Relaxed structures: Ga2Sn2Bi

Films of Ga2Sn2Bi with (100) faces were cut to different thicknesses. Each has the bulk's composition, and bare surfaces. Indices refer to the conventional cell of the ordered crystal (P4/mbm). The in-plane lattice was held at the bulk's, and all atoms relaxed.

Ga2Sn2Bi (P4/mbm), relaxed in r2SCAN:
{"group": "P4/mbm", "cell": {"a": 8.697, "c": 3.321}, "sites": [["Bi", "2b", 0, 0, 0.5], ["Ga", "4g", 0.1302, 0.6302, 0], ["Sn", "4h", 0.1635, 0.3365, 0.5]]}

Ga2Sn2Bi (P4/mbm), relaxed in PBEsol:
{"group": "P4/mbm", "cell": {"a": 8.582, "c": 3.295}, "sites": [["Bi", "2b", 0, 0, 0.5], ["Ga", "4g", 0.1476, 0.6476, 0], ["Sn", "4h", 0.1485, 0.3515, 0.5]]}

The (100) surface of Ga2Sn2Bi (P4/mbm), 4.3 Å film, relaxed in r2SCAN:
5
Lattice="8.6976 0 0 0 3.3209 0 0 0 15.5348" pbc="T T F"
Sn 0 1.66 6.178
Ga 1.837 0 7.768
Ga 6.861 0 7.767
Bi 4.349 1.66 7.767
Sn 0 1.66 9.356

The (100) surface of Ga2Sn2Bi (P4/mbm), 4.3 Å film, relaxed in PBEsol:
5
Lattice="8.5815 0 0 0 3.2952 0 0 0 15.5348" pbc="T T F"
Sn 0.009 1.648 6.179
Ga 1.819 0 7.78
Ga 6.762 0 7.755
Bi 4.291 1.648 7.767
Sn 8.573 1.648 9.356

The (100) surface of Ga2Sn2Bi (P4/mbm), 8.5 Å film, relaxed in r2SCAN:
10
Lattice="8.6976 0 0 0 3.3209 0 0 0 19.801" pbc="T T F"
Sn 1.324 1.66 6.285
Ga 7.501 0 7.139
Bi 4.29 1.66 7.234
Ga 1.15 0 8.718
Sn 7.479 1.66 9.804
Sn 3.13 1.66 9.997
Ga 5.499 0 11.083
Bi 8.639 1.66 12.567
Ga 3.152 0 12.662
Sn 5.673 1.66 13.516

The (100) surface of Ga2Sn2Bi (P4/mbm), 8.5 Å film, relaxed in PBEsol:
10
Lattice="8.5815 0 0 0 3.2952 0 0 0 19.801" pbc="T T F"
Sn 1.364 1.648 6.344
Ga 7.274 0 7.007
Bi 4.351 1.648 7.371
Ga 1.116 0 8.741
Sn 7.349 1.648 9.657
Sn 3.058 1.648 10.144
Ga 5.407 0 11.06
Bi 0.06 1.648 12.43
Ga 2.984 0 12.794
Sn 5.655 1.648 13.457

The (100) surface of Ga2Sn2Bi (P4/mbm), 12.8 Å film, relaxed in r2SCAN:
15
Lattice="8.6976 0 0 0 3.3209 0 0 0 24.0672" pbc="T T F"
Ga 7.09 0 6.921
Sn 0.973 1.66 6.89
Bi 4.221 1.66 6.923
Ga 0.198 0 9.265
Sn 6.234 1.66 9.44
Sn 2.723 1.66 9.673
Ga 5.657 0 11.865
Bi 0 1.66 12.034
Ga 3.041 0 12.202
Sn 5.975 1.66 14.394
Sn 2.464 1.66 14.628
Ga 8.5 0 14.802
Ga 1.608 0 17.146
Bi 4.477 1.66 17.144
Sn 7.724 1.66 17.177

The (100) surface of Ga2Sn2Bi (P4/mbm), 12.8 Å film, relaxed in PBEsol:
15
Lattice="8.5815 0 0 0 3.2952 0 0 0 24.0672" pbc="T T F"
Ga 7.03 0 6.909
Bi 4.24 1.648 6.888
Sn 1.038 1.648 6.959
Ga 0.33 0 9.337
Sn 6.231 1.648 9.4
Sn 2.883 1.648 9.696
Ga 5.616 0 11.814
Bi 0 1.648 12.034
Ga 2.966 0 12.253
Sn 5.699 1.648 14.372
Ga 8.251 0 14.731
Sn 2.35 1.648 14.668
Sn 7.543 1.648 17.108
Ga 1.551 0 17.159
Bi 4.342 1.648 17.179
